Relaxed structures: MgTiO3

One point defect at a time was put into MgTiO3: O vacancy (site 2 of 3); Mg interstitial. The perfect cell has 30 atoms. Its lattice was held, and the atoms relaxed.

MgTiO3 (P-1), relaxed in r2SCAN (VASP):
{"group": "P-1", "cell": {"a": 3.165, "b": 5.809, "c": 6.573, "alpha": 101.67, "beta": 103.93, "gamma": 90.0}, "sites": [["Mg", "2i", 0.3372, 0.679, 0.6739], ["O", "2i", 0.154, 0.088, 0.3088], ["O", "2i", 0.1715, 0.5769, 0.3432], ["O", "2i", 0.4937, 0.2564, 0.986], ["Ti", "2i", 0.0855, 0.7912, 0.1723]]}

MgTiO3 (started in P-1), relaxed in PBEsol (VASP) (doubtful: it relaxed to a cell whose proportions differ from the given one's by over 8%):
{"group": "C2/m", "cell": {"a": 12.769, "b": 3.166, "c": 5.787, "beta": 101.69}, "sites": [["Mg", "4i", 0.1631, 0.5, 0.3204], ["O", "4i", 0.007, 0.5, 0.7432], ["O", "4i", 0.1537, 0, 0.0866], ["O", "4i", 0.1716, 0, 0.5772], ["Ti", "4i", 0.0853, 0, 0.7905]]}

A neutral O vacancy (site 2 of 3) in MgTiO3 (P-1), 30-atom cell, relaxed in r2SCAN (VASP):
29
Lattice="-1.3224 -3.1651 5.6563 -5.0555 -1.5826 -5.7823 6.3779 -4.7477 0.126" pbc="T T T"
O 0.865 -4.743 -4.212
Mg -3.413 -3.149 -3.932
O -1.468 -3.191 -3.276
O -3.693 -4.749 -2.476
O 2.808 -6.278 -2.378
Mg -1.697 -4.749 -1.845
Mg -1.643 -1.656 -1.813
O 0.428 -7.841 -1.441
O 0.441 -4.747 -1.436
Ti -5.089 -4.747 -1.317
Ti 1.431 -6.305 -1.167
Ti 1.428 -3.188 -1.147
O -1.911 -6.306 -0.516
O 4.602 -4.746 -0.469
O -1.913 -3.194 -0.531
O -4.588 -4.748 0.375
O 1.903 -6.318 0.534
O 1.875 -3.176 0.561
Ti -1.218 -3.178 1.081
Ti -1.428 -6.329 1.181
Ti 4.969 -4.742 1.278
O -0.41 -4.809 1.475
O -0.432 -1.533 1.475
Mg 1.628 -7.911 1.803
Mg 1.652 -4.766 1.872
O 3.608 -4.716 2.491
O 1.487 -6.38 3.296
Mg 3.421 -6.252 3.973
O -0.894 -4.818 4.213

A neutral O vacancy (site 2 of 3) in MgTiO3 (P-1), 30-atom cell, relaxed in PBEsol (VASP) (doubtful: it relaxed to a cell whose proportions differ from the given one's by over 8%):
29
Lattice="-1.3038 -3.1662 5.6387 -5.079 -1.5831 -5.7864 6.3828 -4.7494 0.1477" pbc="T T T"
O 0.85 -4.741 -4.195
Mg -3.426 -3.151 -3.939
O -1.481 -3.194 -3.271
O -3.708 -4.751 -2.479
O 2.804 -6.28 -2.365
Mg -1.708 -4.753 -1.84
Mg -1.648 -1.648 -1.817
O 0.424 -7.834 -1.436
O 0.434 -4.75 -1.43
Ti -5.12 -4.749 -1.346
Ti 1.422 -6.304 -1.163
Ti 1.418 -3.193 -1.14
O -1.917 -6.31 -0.508
O -1.917 -3.193 -0.518
O 4.612 -4.747 -0.437
O -4.613 -4.752 0.342
O 1.909 -6.318 0.531
O 1.879 -3.178 0.561
Ti -1.199 -3.18 1.072
Ti -1.418 -6.331 1.179
Ti 4.993 -4.743 1.301
O -0.407 -4.803 1.465
O -0.43 -1.546 1.473
Mg 1.642 -7.913 1.798
Mg 1.664 -4.767 1.871
O 3.623 -4.715 2.496
O 1.5 -6.383 3.293
Mg 3.438 -6.26 3.974
O -0.88 -4.828 4.197

A neutral Mg interstitial in MgTiO3 (P-1), 30-atom cell, relaxed in r2SCAN (VASP):
31
Lattice="-1.3224 -3.1651 5.6563 -5.0555 -1.5826 -5.7823 6.3779 -4.7477 0.126" pbc="T T T"
Ti 0.67 -6.312 -4.455
Mg -3.465 -3.286 -3.887
O -1.565 -3.177 -3.359
O 2.67 -6.238 -2.373
O -3.752 -4.804 -2.443
Mg -1.723 -4.785 -1.95
Mg -1.635 -1.611 -1.97
O 0.428 -7.783 -1.519
O 0.293 -4.737 -1.459
Ti 1.352 -3.234 -1.187
Ti 1.339 -6.255 -1.146
O -1.981 -6.389 -0.652
O -2.03 -3.132 -0.649
O 4.95 -4.749 -0.451
O -4.991 -4.764 0.512
Mg 3.277 -4.704 0.484
O 1.961 -6.142 0.588
O 1.905 -3.325 0.563
Ti -1.518 -3.184 1.042
Ti -1.545 -6.346 1.062
O -0.596 -4.774 1.309
O -0.364 -1.843 1.441
O -0.318 -7.624 1.472
Mg 1.661 -7.821 1.853
Mg 1.229 -4.766 2.073
O 3.896 -4.716 2.316
O -2.825 -3.179 2.302
O 1.468 -6.347 3.33
Mg 3.523 -6.248 3.734
O -0.914 -4.895 4.054
Ti -0.219 -3.172 4.442

A neutral Mg interstitial in MgTiO3 (P-1), 30-atom cell, relaxed in PBEsol (VASP) (doubtful: it relaxed to a cell whose proportions differ from the given one's by over 8%):
31
Lattice="-1.3038 -3.1662 5.6387 -5.079 -1.5831 -5.7864 6.3828 -4.7494 0.1477" pbc="T T T"
Ti 0.616 -6.311 -4.442
Mg -3.491 -3.273 -3.882
O -1.579 -3.187 -3.364
O -3.763 -4.8 -2.434
O 2.692 -6.243 -2.341
Mg -1.62 -1.618 -1.979
Mg -1.732 -4.78 -1.943
O 0.443 -7.781 -1.52
O 0.28 -4.748 -1.468
Ti 1.342 -3.253 -1.171
Ti 1.35 -6.242 -1.129
O -1.982 -6.403 -0.665
O -2.022 -3.127 -0.649
O 4.99 -4.747 -0.425
Mg 3.261 -4.697 0.449
O -5.02 -4.765 0.493
O 1.953 -6.147 0.611
O 1.88 -3.321 0.583
Ti -1.539 -6.357 1.046
Ti -1.506 -3.185 1.039
O -0.604 -4.783 1.292
O -0.374 -1.829 1.441
O -0.322 -7.637 1.47
Mg 1.663 -7.832 1.861
Mg 1.209 -4.773 2.088
O 3.929 -4.715 2.292
O -2.818 -3.179 2.288
O 1.487 -6.354 3.344
Mg 3.557 -6.249 3.723
O -0.877 -4.892 4.03
Ti -0.206 -3.168 4.433
